Relaxed structures: BaCaHf2O6

One point defect at a time was put into BaCaHf2O6: O vacancy (site 2 of 3); O vacancy (site 3 of 3). The perfect cell has 30 atoms. Its lattice was held, and the atoms relaxed.

BaCaHf2O6 (Imm2), relaxed in HSE06:
{"group": "Imm2", "cell": {"a": 5.837, "b": 8.139, "c": 5.786}, "sites": [["Ba", "2a", 0, 0, 0.4981], ["Ca", "2b", 0, 0.5, 0.5245], ["Hf", "4d", 0, 0.2504, 0.0011], ["O", "2a", 0, 0, 0.9442], ["O", "2b", 0, 0.5, 0.1009], ["O", "8e", 0.2346, 0.2929, 0.7325]]}

A neutral O vacancy (site 2 of 3) in BaCaHf2O6 (Imm2), 30-atom cell, relaxed in HSE06:
29
Lattice="5.8366 0 0 0 -8.139 0 2.9183 -4.0695 -8.6785" pbc="T T T"
Hf 2.918 -10.172 -8.663
Hf 2.918 -6.106 -8.663
Ca 5.837 -4.07 -8.564
O 2.918 -8.139 -8.093
O 4.458 -10.516 -7.335
O 7.215 -10.516 -7.335
O 4.458 -5.762 -7.335
O 7.215 -5.762 -7.335
O 5.837 -8.139 -6.116
Hf 5.837 -10.178 -5.782
Hf 5.837 -6.1 -5.782
Ba 2.918 -4.07 -5.795
Ca 2.918 -8.139 -5.636
O 5.837 -4.07 -5.2
O 1.547 -9.833 -4.44
O 4.289 -9.833 -4.44
O 1.547 -6.445 -4.44
O 4.289 -6.445 -4.44
O 2.918 -4.07 -3.186
Ba 5.837 -8.139 -2.894
Hf 2.918 -6.114 -2.889
Hf 2.918 -2.025 -2.889
Ca 5.837 -4.07 -2.756
O 2.918 -8.139 -2.349
O 1.364 -5.783 -1.538
O 4.472 -5.783 -1.538
O 1.364 -2.356 -1.538
O 4.472 -2.356 -1.538
Ba 2.918 -4.07 -0.015

A neutral O vacancy (site 2 of 3) in BaCaHf2O6 (Imm2), 30-atom cell, relaxed in PBEsol:
29
Lattice="5.8104 0 0 0 -8.0929 0 2.9052 -4.0465 -8.6476" pbc="T T T"
Hf 2.905 -10.112 -8.631
Hf 2.905 -6.074 -8.631
Ca 5.81 -4.046 -8.535
O 2.905 -8.093 -8.038
O 4.442 -10.473 -7.315
O 7.178 -10.473 -7.315
O 4.442 -5.713 -7.315
O 7.178 -5.713 -7.315
O 5.81 -8.093 -6.108
Hf 5.81 -10.124 -5.763
Hf 5.81 -6.062 -5.763
Ba 2.905 -4.046 -5.775
Ca 2.905 -8.093 -5.613
O 5.81 -4.046 -5.148
O 1.546 -9.762 -4.43
O 4.265 -9.762 -4.43
O 1.546 -6.424 -4.43
O 4.265 -6.424 -4.43
O 2.905 -4.046 -3.179
Ba 5.81 -8.093 -2.884
Hf 2.905 -6.083 -2.88
Hf 2.905 -2.009 -2.88
Ca 5.81 -4.046 -2.742
O 2.905 -8.093 -2.313
O 1.353 -5.742 -1.536
O 4.457 -5.742 -1.536
O 1.353 -2.351 -1.536
O 4.457 -2.351 -1.536
Ba 2.905 -4.046 -0.019

A neutral O vacancy (site 2 of 3) in BaCaHf2O6 (Imm2), 30-atom cell, relaxed in r2SCAN:
29
Lattice="5.8348 0 0 0 -8.1347 0 2.9174 -4.0673 -8.6852" pbc="T T T"
Hf 2.917 -10.168 -8.67
Hf 2.917 -6.101 -8.67
Ca 5.835 -4.067 -8.57
O 2.917 -8.135 -8.093
O 4.46 -10.512 -7.345
O 7.21 -10.512 -7.345
O 4.46 -5.757 -7.345
O 7.21 -5.757 -7.345
O 5.835 -8.135 -6.114
Hf 5.835 -10.174 -5.787
Hf 5.835 -6.096 -5.787
Ba 2.917 -4.067 -5.794
Ca 2.917 -8.135 -5.644
O 5.835 -4.067 -5.197
O 1.55 -9.829 -4.448
O 4.284 -9.829 -4.448
O 1.55 -6.44 -4.448
O 4.284 -6.44 -4.448
O 2.917 -4.067 -3.175
Ba 5.835 -8.135 -2.89
Hf 2.917 -6.113 -2.891
Hf 2.917 -2.022 -2.891
Ca 5.835 -4.067 -2.76
O 2.917 -8.135 -2.345
O 1.361 -5.785 -1.542
O 4.474 -5.785 -1.542
O 1.361 -2.35 -1.542
O 4.474 -2.35 -1.542
Ba 2.917 -4.067 -0.015

A neutral O vacancy (site 2 of 3) in BaCaHf2O6 (Imm2), 30-atom cell, relaxed in r2SCAN+rVV10:
29
Lattice="5.8183 0 0 0 -8.1089 0 2.9091 -4.0545 -8.6637" pbc="T T T"
Hf 2.909 -10.14 -8.649
Hf 2.909 -6.078 -8.649
Ca 5.818 -4.054 -8.552
O 2.909 -8.109 -8.071
O 4.448 -10.484 -7.327
O 7.188 -10.484 -7.327
O 4.448 -5.734 -7.327
O 7.188 -5.734 -7.327
O 5.818 -8.109 -6.102
Hf 5.818 -10.143 -5.772
Hf 5.818 -6.075 -5.772
Ba 2.909 -4.054 -5.776
Ca 2.909 -8.109 -5.638
O 5.818 -4.054 -5.173
O 1.548 -9.794 -4.438
O 4.271 -9.794 -4.438
O 1.548 -6.424 -4.438
O 4.271 -6.424 -4.438
O 2.909 -4.054 -3.168
Ba 5.818 -8.109 -2.884
Hf 2.909 -6.095 -2.884
Hf 2.909 -2.014 -2.884
Ca 5.818 -4.054 -2.751
O 2.909 -8.109 -2.33
O 1.356 -5.765 -1.539
O 4.462 -5.765 -1.539
O 1.356 -2.344 -1.539
O 4.462 -2.344 -1.539
Ba 2.909 -4.054 -0.017

A neutral O vacancy (site 3 of 3) in BaCaHf2O6 (Imm2), 30-atom cell, relaxed in HSE06:
29
Lattice="5.8366 0 0 0 -8.139 0 2.9183 -4.0695 -8.6785" pbc="T T T"
Hf 8.743 -10.167 -8.665
Hf 8.732 -6.106 -8.664
Ca 5.609 -4.1 -8.586
O 2.912 -8.129 -8.12
O 7.166 -5.732 -7.367
O 4.44 -10.482 -7.299
O 7.201 -10.531 -7.337
O 4.412 -5.803 -7.289
O 6.034 -8.132 -6.087
Hf 5.824 -10.178 -5.781
Hf 5.811 -6.098 -5.781
Ba 2.881 -4.066 -5.783
Ca 2.756 -8.133 -5.643
O 5.81 -4.063 -5.218
O 4.246 -9.771 -4.495
O 4.252 -6.459 -4.475
O 1.514 -9.881 -4.374
O 1.51 -6.372 -4.388
O 2.758 -4.042 -3.14
Ba 5.855 -8.139 -2.897
Hf 2.953 -6.11 -2.874
Hf 2.975 -2.019 -2.889
Ca 6.043 -4.123 -2.796
O 2.966 -8.133 -2.347
O 4.539 -5.73 -1.601
O 4.58 -2.395 -1.628
O 1.45 -5.825 -1.473
O 0.123 -8.144 -0.301
Ba 2.942 -4.076 -0.006

A neutral O vacancy (site 3 of 3) in BaCaHf2O6 (Imm2), 30-atom cell, relaxed in PBEsol:
29
Lattice="5.8104 0 0 0 -8.0929 0 2.9052 -4.0465 -8.6476" pbc="T T T"
Hf 8.697 -10.107 -8.633
Hf 8.687 -6.074 -8.631
Ca 5.573 -4.07 -8.553
O 2.892 -8.083 -8.067
O 7.124 -5.679 -7.352
O 7.151 -10.498 -7.324
O 4.41 -10.429 -7.268
O 4.394 -5.765 -7.271
O 6.034 -8.086 -6.075
Hf 5.797 -10.123 -5.76
Hf 5.783 -6.063 -5.76
Ba 2.864 -4.044 -5.759
Ca 2.735 -8.085 -5.621
O 5.779 -4.041 -5.177
O 4.215 -9.69 -4.491
O 4.22 -6.446 -4.474
O 1.507 -9.824 -4.355
O 1.504 -6.338 -4.369
O 2.727 -4.017 -3.123
Ba 5.834 -8.092 -2.887
Hf 2.946 -6.079 -2.861
Hf 2.974 -2.005 -2.879
Ca 6.034 -4.099 -2.786
O 2.962 -8.088 -2.31
O 4.536 -5.676 -1.611
O 4.581 -2.402 -1.64
O 1.452 -5.792 -1.459
O 0.131 -8.099 -0.31
Ba 2.928 -4.052 -0.01

A neutral O vacancy (site 3 of 3) in BaCaHf2O6 (Imm2), 30-atom cell, relaxed in r2SCAN:
29
Lattice="5.8348 0 0 0 -8.1347 0 2.9174 -4.0673 -8.6852" pbc="T T T"
Hf 8.737 -10.161 -8.671
Hf 8.728 -6.104 -8.67
Ca 5.608 -4.088 -8.591
O 2.908 -8.125 -8.123
O 7.188 -10.53 -7.351
O 7.157 -5.726 -7.381
O 4.435 -10.468 -7.303
O 4.413 -5.808 -7.298
O 6.043 -8.127 -6.082
Hf 5.821 -10.172 -5.785
Hf 5.809 -6.094 -5.786
Ba 2.88 -4.064 -5.784
Ca 2.758 -8.128 -5.651
O 5.803 -4.061 -5.221
O 4.239 -9.76 -4.506
O 4.247 -6.458 -4.484
O 1.514 -9.886 -4.376
O 1.513 -6.36 -4.393
O 2.752 -4.04 -3.128
Ba 5.856 -8.133 -2.898
Hf 2.954 -6.108 -2.874
Hf 2.978 -2.018 -2.89
Ca 6.045 -4.121 -2.802
O 2.968 -8.13 -2.343
O 4.544 -5.726 -1.609
O 4.59 -2.397 -1.638
O 1.45 -5.832 -1.473
O 0.126 -8.14 -0.292
Ba 2.938 -4.07 -0.007

A neutral O vacancy (site 3 of 3) in BaCaHf2O6 (Imm2), 30-atom cell, relaxed in r2SCAN+rVV10:
29
Lattice="5.8183 0 0 0 -8.1089 0 2.9091 -4.0545 -8.6637" pbc="T T T"
Hf 8.708 -6.085 -8.654
Hf 8.71 -10.128 -8.649
Ca 5.603 -4.067 -8.568
O 2.899 -8.099 -8.093
O 7.137 -5.704 -7.365
O 7.158 -10.505 -7.339
O 4.416 -10.437 -7.281
O 4.402 -5.786 -7.283
O 6.03 -8.102 -6.07
Hf 5.802 -10.14 -5.768
Hf 5.794 -6.074 -5.774
Ba 2.871 -4.052 -5.769
Ca 2.756 -8.101 -5.641
O 5.782 -4.048 -5.201
O 4.223 -9.723 -4.494
O 4.23 -6.445 -4.478
O 1.509 -9.854 -4.364
O 1.507 -6.34 -4.38
O 2.74 -4.028 -3.121
Ba 5.838 -8.105 -2.892
Hf 2.947 -6.09 -2.867
Hf 2.967 -2.011 -2.878
Ca 6.025 -4.107 -2.799
O 2.965 -8.104 -2.325
O 4.538 -5.699 -1.611
O 4.583 -2.4 -1.64
O 1.45 -5.816 -1.464
O 0.119 -8.114 -0.295
Ba 2.93 -4.057 -0.006
